Relaxed structures: ZnIn2

The amount of Cd in ZnIn2 was varied, by putting it in place of one Zn atom in cells of 24 and 12 atoms. In each cell the atoms and the lattice relaxed.

Cd substituting for Zn in ZnIn2 (I4/mcm), 12.5% Cd, relaxed in PBEsol (Quantum ESPRESSO) (doubtful: the k-mesh, or the interpolation on it, may be too coarse):
{"group": "I422", "cell": {"a": 10.005, "c": 10.504}, "sites": [["Cd", "2b", 0, 0, 0.5], ["In", "16k", 0.0947, 0.255, 0.3716], ["In", "16k", 0.0952, 0.2508, 0.8762], ["Zn", "2a", 0, 0, 0], ["Zn", "4c", 0, 0.5, 0], ["Zn", "4d", 0, 0.5, 0.25], ["Zn", "4e", 0, 0, 0.2419]]}

Cd substituting for Zn in ZnIn2 (I4/mcm), 25% Cd, relaxed in PBEsol (Quantum ESPRESSO) (doubtful: the k-mesh, or the interpolation on it, may be too coarse):
{"group": "P422", "cell": {"a": 6.91, "c": 5.595}, "sites": [["Cd", "1b", 0, 0, 0.5], ["In", "8p", 0.1615, 0.3524, 0.7553], ["Zn", "1a", 0, 0, 0], ["Zn", "1c", 0.5, 0.5, 0], ["Zn", "1d", 0.5, 0.5, 0.5]]}
